Relaxed structures: MgGeO3

Biaxial strain was applied to MgGeO3 in the (001) plane. Positive strain is tensile. The atoms and the rest of the lattice relaxed, so that the only stress is the imposed one.

MgGeO3 (Pbca), relaxed in HSE06:
{"group": "Pbca", "cell": {"a": 5.353, "b": 18.861, "c": 8.977}, "sites": [["Ge", "8c", 0.0438, 0.729, 0.3448], ["Ge", "8c", 0.1948, 0.0277, 0.1604], ["Mg", "8c", 0.148, 0.1234, 0.844], ["Mg", "8c", 0.1557, 0.1223, 0.4902], ["O", "8c", 0.023, 0.6795, 0.8402], ["O", "8c", 0.0368, 0.6867, 0.5131], ["O", "8c", 0.1261, 0.5552, 0.3204], ["O", "8c", 0.1592, 0.1935, 0.291], ["O", "8c", 0.1712, 0.5699, 0.0125], ["O", "8c", 0.1861, 0.5646, 0.6619]]}

MgGeO3 (Pbca), relaxed in PBEsol:
{"group": "Pbca", "cell": {"a": 5.361, "b": 18.88, "c": 8.963}, "sites": [["Ge", "8c", 0.0389, 0.7295, 0.3456], ["Ge", "8c", 0.1942, 0.0276, 0.16], ["Mg", "8c", 0.1506, 0.1232, 0.8431], ["Mg", "8c", 0.1586, 0.1223, 0.4876], ["O", "8c", 0.0188, 0.6785, 0.8403], ["O", "8c", 0.0348, 0.6875, 0.5158], ["O", "8c", 0.1286, 0.5558, 0.3227], ["O", "8c", 0.1633, 0.1927, 0.2913], ["O", "8c", 0.1689, 0.5697, 0.0115], ["O", "8c", 0.1841, 0.5651, 0.6621]]}

MgGeO3 (Pbca), relaxed in r2SCAN:
{"group": "Pbca", "cell": {"a": 5.344, "b": 18.85, "c": 8.947}, "sites": [["Ge", "8c", 0.0407, 0.7293, 0.3453], ["Ge", "8c", 0.1937, 0.0278, 0.1602], ["Mg", "8c", 0.1506, 0.1233, 0.8431], ["Mg", "8c", 0.1583, 0.1222, 0.4886], ["O", "8c", 0.0196, 0.6791, 0.8403], ["O", "8c", 0.0336, 0.6871, 0.5147], ["O", "8c", 0.1284, 0.5557, 0.322], ["O", "8c", 0.1615, 0.1931, 0.2914], ["O", "8c", 0.1696, 0.5696, 0.012], ["O", "8c", 0.184, 0.5646, 0.6621]]}

MgGeO3 (Pbca), relaxed in r2SCAN+D3(BJ)-ATM:
{"group": "Pbca", "cell": {"a": 5.33, "b": 18.809, "c": 8.917}, "sites": [["Ge", "8c", 0.0399, 0.7293, 0.3455], ["Ge", "8c", 0.1934, 0.0279, 0.1601], ["Mg", "8c", 0.1516, 0.1232, 0.8427], ["Mg", "8c", 0.1592, 0.1222, 0.4884], ["O", "8c", 0.0184, 0.679, 0.8403], ["O", "8c", 0.0324, 0.6873, 0.5156], ["O", "8c", 0.1292, 0.5559, 0.3225], ["O", "8c", 0.1619, 0.1929, 0.2917], ["O", "8c", 0.1688, 0.5695, 0.0116], ["O", "8c", 0.183, 0.5646, 0.6622]]}

MgGeO3 (Pbca), relaxed in CAM-B3LYP:
{"group": "Pbca", "cell": {"a": 5.343, "b": 18.833, "c": 8.958}, "sites": [["Ge", "8c", 0.0445, 0.7288, 0.3448], ["Ge", "8c", 0.1944, 0.0279, 0.1604], ["Mg", "8c", 0.1482, 0.1235, 0.844], ["Mg", "8c", 0.1555, 0.1222, 0.4916], ["O", "8c", 0.0234, 0.6797, 0.8404], ["O", "8c", 0.0364, 0.6862, 0.5128], ["O", "8c", 0.1262, 0.5552, 0.3202], ["O", "8c", 0.1582, 0.1937, 0.2914], ["O", "8c", 0.1711, 0.57, 0.0126], ["O", "8c", 0.1857, 0.5644, 0.6619]]}

MgGeO3 (Pbca), -0.75% biaxial strain in the (001) plane, relaxed in HSE06:
{"group": "Pbca", "cell": {"a": 5.313, "b": 18.72, "c": 9.034}, "sites": [["Ge", "8c", 0.0434, 0.7287, 0.3447], ["Ge", "8c", 0.1934, 0.0284, 0.1605], ["Mg", "8c", 0.1484, 0.1233, 0.8436], ["Mg", "8c", 0.156, 0.1222, 0.4909], ["O", "8c", 0.0214, 0.6793, 0.8394], ["O", "8c", 0.0351, 0.6869, 0.5128], ["O", "8c", 0.1293, 0.5558, 0.3206], ["O", "8c", 0.1573, 0.193, 0.292], ["O", "8c", 0.1718, 0.5699, 0.0126], ["O", "8c", 0.1856, 0.5645, 0.6621]]}

MgGeO3 (Pbca), -0.75% biaxial strain in the (001) plane, relaxed in PBEsol:
{"group": "Pbca", "cell": {"a": 5.321, "b": 18.738, "c": 9.025}, "sites": [["Ge", "8c", 0.039, 0.7291, 0.3454], ["Ge", "8c", 0.1929, 0.0283, 0.1601], ["Mg", "8c", 0.1507, 0.1231, 0.8428], ["Mg", "8c", 0.1585, 0.1222, 0.4885], ["O", "8c", 0.0174, 0.6784, 0.8393], ["O", "8c", 0.0332, 0.6876, 0.5153], ["O", "8c", 0.1317, 0.5565, 0.3227], ["O", "8c", 0.1606, 0.1923, 0.2926], ["O", "8c", 0.17, 0.5697, 0.0115], ["O", "8c", 0.1841, 0.565, 0.6624]]}

MgGeO3 (Pbca), -0.75% biaxial strain in the (001) plane, relaxed in r2SCAN:
{"group": "Pbca", "cell": {"a": 5.304, "b": 18.708, "c": 9.006}, "sites": [["Ge", "8c", 0.0406, 0.7289, 0.3452], ["Ge", "8c", 0.1925, 0.0284, 0.1603], ["Mg", "8c", 0.1508, 0.1232, 0.8427], ["Mg", "8c", 0.1583, 0.1221, 0.4895], ["O", "8c", 0.0182, 0.6789, 0.8394], ["O", "8c", 0.032, 0.6873, 0.5143], ["O", "8c", 0.1314, 0.5563, 0.322], ["O", "8c", 0.1589, 0.1926, 0.2926], ["O", "8c", 0.1704, 0.5696, 0.012], ["O", "8c", 0.1838, 0.5646, 0.6624]]}

MgGeO3 (Pbca), -0.75% biaxial strain in the (001) plane, relaxed in r2SCAN+D3(BJ)-ATM:
{"group": "Pbca", "cell": {"a": 5.29, "b": 18.668, "c": 8.977}, "sites": [["Ge", "8c", 0.04, 0.7289, 0.3454], ["Ge", "8c", 0.1922, 0.0285, 0.1602], ["Mg", "8c", 0.1517, 0.1231, 0.8424], ["Mg", "8c", 0.159, 0.1222, 0.4893], ["O", "8c", 0.0171, 0.6788, 0.8394], ["O", "8c", 0.0308, 0.6875, 0.515], ["O", "8c", 0.1321, 0.5565, 0.3225], ["O", "8c", 0.1591, 0.1924, 0.2929], ["O", "8c", 0.1696, 0.5695, 0.0116], ["O", "8c", 0.183, 0.5646, 0.6624]]}

MgGeO3 (Pbca), -1.5% biaxial strain in the (001) plane, relaxed in HSE06:
{"group": "Pbca", "cell": {"a": 5.273, "b": 18.579, "c": 9.094}, "sites": [["Ge", "8c", 0.0434, 0.7283, 0.3447], ["Ge", "8c", 0.1921, 0.029, 0.1606], ["Mg", "8c", 0.1486, 0.1232, 0.8432], ["Mg", "8c", 0.1561, 0.1221, 0.4916], ["O", "8c", 0.02, 0.6791, 0.8385], ["O", "8c", 0.0334, 0.687, 0.5123], ["O", "8c", 0.1324, 0.5564, 0.3207], ["O", "8c", 0.1547, 0.1926, 0.2932], ["O", "8c", 0.1726, 0.5698, 0.0127], ["O", "8c", 0.1856, 0.5644, 0.6624]]}

MgGeO3 (Pbca), -1.5% biaxial strain in the (001) plane, relaxed in PBEsol:
{"group": "Pbca", "cell": {"a": 5.281, "b": 18.597, "c": 9.09}, "sites": [["Ge", "8c", 0.0396, 0.7287, 0.3453], ["Ge", "8c", 0.1915, 0.0289, 0.1602], ["Mg", "8c", 0.1506, 0.123, 0.8425], ["Mg", "8c", 0.158, 0.1221, 0.4895], ["O", "8c", 0.0164, 0.6783, 0.8384], ["O", "8c", 0.0319, 0.6877, 0.5146], ["O", "8c", 0.1348, 0.5571, 0.3226], ["O", "8c", 0.157, 0.1919, 0.2941], ["O", "8c", 0.1713, 0.5696, 0.0115], ["O", "8c", 0.1845, 0.5649, 0.6626]]}

MgGeO3 (Pbca), -1.5% biaxial strain in the (001) plane, relaxed in r2SCAN:
{"group": "Pbca", "cell": {"a": 5.264, "b": 18.566, "c": 9.067}, "sites": [["Ge", "8c", 0.041, 0.7285, 0.3451], ["Ge", "8c", 0.1913, 0.029, 0.1604], ["Mg", "8c", 0.1507, 0.1231, 0.8425], ["Mg", "8c", 0.158, 0.1221, 0.4903], ["O", "8c", 0.0171, 0.6788, 0.8385], ["O", "8c", 0.0305, 0.6874, 0.5137], ["O", "8c", 0.1343, 0.5569, 0.322], ["O", "8c", 0.1557, 0.1922, 0.294], ["O", "8c", 0.1714, 0.5696, 0.012], ["O", "8c", 0.1841, 0.5645, 0.6626]]}

MgGeO3 (Pbca), -1.5% biaxial strain in the (001) plane, relaxed in r2SCAN+D3(BJ)-ATM:
{"group": "Pbca", "cell": {"a": 5.25, "b": 18.527, "c": 9.039}, "sites": [["Ge", "8c", 0.0405, 0.7285, 0.3452], ["Ge", "8c", 0.1911, 0.0291, 0.1603], ["Mg", "8c", 0.1516, 0.123, 0.8421], ["Mg", "8c", 0.1587, 0.1221, 0.4902], ["O", "8c", 0.016, 0.6787, 0.8385], ["O", "8c", 0.0294, 0.6876, 0.5144], ["O", "8c", 0.135, 0.5571, 0.3225], ["O", "8c", 0.1558, 0.192, 0.2943], ["O", "8c", 0.1707, 0.5695, 0.0115], ["O", "8c", 0.1834, 0.5645, 0.6627]]}

MgGeO3 (Pbca), -2.25% biaxial strain in the (001) plane, relaxed in HSE06:
{"group": "Pbca", "cell": {"a": 5.233, "b": 18.437, "c": 9.156}, "sites": [["Ge", "8c", 0.0438, 0.7279, 0.3446], ["Ge", "8c", 0.1909, 0.0296, 0.1607], ["Mg", "8c", 0.1486, 0.1231, 0.8429], ["Mg", "8c", 0.1558, 0.122, 0.4924], ["O", "8c", 0.0188, 0.679, 0.8378], ["O", "8c", 0.032, 0.6872, 0.5117], ["O", "8c", 0.1354, 0.557, 0.3207], ["O", "8c", 0.1514, 0.1922, 0.2945], ["O", "8c", 0.1737, 0.5697, 0.0127], ["O", "8c", 0.1859, 0.5644, 0.6626]]}

MgGeO3 (Pbca), -2.25% biaxial strain in the (001) plane, relaxed in PBEsol:
{"group": "Pbca", "cell": {"a": 5.241, "b": 18.455, "c": 9.157}, "sites": [["Ge", "8c", 0.0403, 0.7283, 0.3451], ["Ge", "8c", 0.1904, 0.0296, 0.1603], ["Mg", "8c", 0.1504, 0.1229, 0.8423], ["Mg", "8c", 0.1575, 0.122, 0.4904], ["O", "8c", 0.0153, 0.6781, 0.8376], ["O", "8c", 0.0304, 0.6878, 0.5138], ["O", "8c", 0.1377, 0.5577, 0.3225], ["O", "8c", 0.1531, 0.1916, 0.2956], ["O", "8c", 0.1726, 0.5695, 0.0114], ["O", "8c", 0.1851, 0.5649, 0.6629]]}

MgGeO3 (Pbca), -2.25% biaxial strain in the (001) plane, relaxed in r2SCAN:
{"group": "Pbca", "cell": {"a": 5.224, "b": 18.425, "c": 9.131}, "sites": [["Ge", "8c", 0.0417, 0.7281, 0.3449], ["Ge", "8c", 0.1903, 0.0296, 0.1605], ["Mg", "8c", 0.1506, 0.123, 0.8422], ["Mg", "8c", 0.1576, 0.122, 0.4912], ["O", "8c", 0.016, 0.6787, 0.8377], ["O", "8c", 0.0291, 0.6875, 0.5129], ["O", "8c", 0.1371, 0.5574, 0.3219], ["O", "8c", 0.1519, 0.1919, 0.2955], ["O", "8c", 0.1726, 0.5695, 0.0119], ["O", "8c", 0.1847, 0.5645, 0.6629]]}

MgGeO3 (Pbca), -2.25% biaxial strain in the (001) plane, relaxed in r2SCAN+D3(BJ)-ATM:
{"group": "Pbca", "cell": {"a": 5.21, "b": 18.386, "c": 9.104}, "sites": [["Ge", "8c", 0.0413, 0.7281, 0.3451], ["Ge", "8c", 0.1902, 0.0297, 0.1603], ["Mg", "8c", 0.1514, 0.1229, 0.8419], ["Mg", "8c", 0.1582, 0.122, 0.4912], ["O", "8c", 0.015, 0.6786, 0.8377], ["O", "8c", 0.028, 0.6877, 0.5136], ["O", "8c", 0.1378, 0.5576, 0.3224], ["O", "8c", 0.1517, 0.1917, 0.2959], ["O", "8c", 0.1719, 0.5693, 0.0114], ["O", "8c", 0.1841, 0.5645, 0.663]]}

MgGeO3 (Pbca), -2.25% biaxial strain in the (001) plane, relaxed in CAM-B3LYP:
{"group": "Pbca", "cell": {"a": 5.223, "b": 18.408, "c": 9.133}, "sites": [["Ge", "8c", 0.0445, 0.7278, 0.3447], ["Ge", "8c", 0.1904, 0.0298, 0.1606], ["Mg", "8c", 0.1487, 0.1232, 0.8429], ["Mg", "8c", 0.1557, 0.1218, 0.4935], ["O", "8c", 0.0194, 0.6792, 0.8379], ["O", "8c", 0.0318, 0.6867, 0.5114], ["O", "8c", 0.1357, 0.5571, 0.3205], ["O", "8c", 0.1506, 0.1924, 0.2947], ["O", "8c", 0.1736, 0.5699, 0.0127], ["O", "8c", 0.1853, 0.5642, 0.6626]]}

MgGeO3 (Pbca), -2.25% biaxial strain in the (001) plane, other dimensions held, relaxed in HSE06:
{"group": "Pbca", "cell": {"a": 5.233, "b": 18.437, "c": 8.978}, "sites": [["Ge", "8c", 0.0404, 0.7285, 0.3453], ["Ge", "8c", 0.1913, 0.0293, 0.1603], ["Mg", "8c", 0.1524, 0.1229, 0.8418], ["Mg", "8c", 0.1594, 0.1221, 0.4908], ["O", "8c", 0.0156, 0.6787, 0.8385], ["O", "8c", 0.0289, 0.6877, 0.5151], ["O", "8c", 0.1345, 0.5572, 0.3226], ["O", "8c", 0.1566, 0.1918, 0.2941], ["O", "8c", 0.1694, 0.5694, 0.0111], ["O", "8c", 0.1824, 0.5644, 0.6628]]}

MgGeO3 (Pbca), -2.25% biaxial strain in the (001) plane, other dimensions held, relaxed in PBEsol:
{"group": "Pbca", "cell": {"a": 5.241, "b": 18.455, "c": 8.963}, "sites": [["Ge", "8c", 0.0364, 0.7288, 0.3459], ["Ge", "8c", 0.1916, 0.0292, 0.1598], ["Mg", "8c", 0.154, 0.1227, 0.8413], ["Mg", "8c", 0.161, 0.1222, 0.489], ["O", "8c", 0.0127, 0.6779, 0.8384], ["O", "8c", 0.0282, 0.6887, 0.518], ["O", "8c", 0.1359, 0.5576, 0.3245], ["O", "8c", 0.1598, 0.191, 0.2943], ["O", "8c", 0.1675, 0.5692, 0.0097], ["O", "8c", 0.1815, 0.5649, 0.6629]]}

MgGeO3 (Pbca), -2.25% biaxial strain in the (001) plane, other dimensions held, relaxed in r2SCAN:
{"group": "Pbca", "cell": {"a": 5.224, "b": 18.425, "c": 8.947}, "sites": [["Ge", "8c", 0.0386, 0.7286, 0.3457], ["Ge", "8c", 0.191, 0.0293, 0.16], ["Mg", "8c", 0.154, 0.1228, 0.8412], ["Mg", "8c", 0.1608, 0.1221, 0.4899], ["O", "8c", 0.0134, 0.6785, 0.8385], ["O", "8c", 0.0268, 0.6882, 0.5167], ["O", "8c", 0.1358, 0.5575, 0.3238], ["O", "8c", 0.1572, 0.1914, 0.2947], ["O", "8c", 0.1682, 0.5691, 0.0102], ["O", "8c", 0.1812, 0.5645, 0.6629]]}

MgGeO3 (Pbca), -2.25% biaxial strain in the (001) plane, other dimensions held, relaxed in r2SCAN+D3(BJ)-ATM:
{"group": "Pbca", "cell": {"a": 5.21, "b": 18.386, "c": 8.917}, "sites": [["Ge", "8c", 0.0384, 0.7286, 0.3458], ["Ge", "8c", 0.1909, 0.0294, 0.1599], ["Mg", "8c", 0.1548, 0.1227, 0.841], ["Mg", "8c", 0.1614, 0.1221, 0.4899], ["O", "8c", 0.0126, 0.6784, 0.8385], ["O", "8c", 0.0258, 0.6883, 0.5173], ["O", "8c", 0.1362, 0.5577, 0.3242], ["O", "8c", 0.157, 0.1912, 0.2951], ["O", "8c", 0.1674, 0.569, 0.0097], ["O", "8c", 0.1805, 0.5645, 0.663]]}
